Relaxed structures: ZrCo2As2

In ZrCo2As2, every Co atom was replaced by Mn, Ni or Ir. Each began in the structure of ZrCo2As2, and the atoms and the lattice relaxed within its symmetry.

ZrMn2As2 (I4/mmm), spin-polarized, relaxed in PBEsol:
{"group": "I4/mmm", "cell": {"a": 3.651, "c": 11.356}, "sites": [["As", "4e", 0, 0, 0.3821], ["Mn", "4d", 0, 0.5, 0.25], ["Zr", "2a", 0, 0, 0]]}

ZrMn2As2 (I4/mmm), spin-polarized, relaxed in HSE06:
{"group": "I4/mmm", "cell": {"a": 3.743, "c": 12.417}, "sites": [["As", "4e", 0, 0, 0.391], ["Mn", "4d", 0, 0.5, 0.25], ["Zr", "2a", 0, 0, 0]]}

ZrNi2As2 (I4/mmm), relaxed in HSE06:
{"group": "I4/mmm", "cell": {"a": 3.755, "c": 10.406}, "sites": [["As", "4e", 0, 0, 0.3776], ["Ni", "4d", 0, 0.5, 0.25], ["Zr", "2a", 0, 0, 0]]}

ZrIr2As2 (I4/mmm), unstable to distortion according to a learned potential, relaxed in PBEsol:
{"group": "I4/mmm", "cell": {"a": 3.91, "c": 11.119}, "sites": [["As", "4e", 0, 0, 0.3829], ["Ir", "4d", 0, 0.5, 0.25], ["Zr", "2a", 0, 0, 0]]}

ZrIr2As2 (I4/mmm), unstable to distortion according to a learned potential, relaxed in HSE06:
{"group": "I4/mmm", "cell": {"a": 3.903, "c": 11.162}, "sites": [["As", "4e", 0, 0, 0.3821], ["Ir", "4d", 0, 0.5, 0.25], ["Zr", "2a", 0, 0, 0]]}

ZrIr2As2 (I4/mmm), held on the lattice of ZrCo2As2, relaxed in r2SCAN:
{"group": "I4/mmm", "cell": {"a": 3.838, "c": 9.866}, "sites": [["As", "4e", 0, 0, 0.3889], ["Ir", "4d", 0, 0.5, 0.25], ["Zr", "2a", 0, 0, 0]]}

ZrIr2As2 (I4/mmm), held on the lattice of ZrCo2As2, relaxed in PBEsol:
{"group": "I4/mmm", "cell": {"a": 3.792, "c": 9.896}, "sites": [["As", "4e", 0, 0, 0.3896], ["Ir", "4d", 0, 0.5, 0.25], ["Zr", "2a", 0, 0, 0]]}

ZrIr2As2 (I4/mmm), held on the lattice of ZrCo2As2, relaxed in HSE06:
{"group": "I4/mmm", "cell": {"a": 3.858, "c": 9.659}, "sites": [["As", "4e", 0, 0, 0.3882], ["Ir", "4d", 0, 0.5, 0.25], ["Zr", "2a", 0, 0, 0]]}
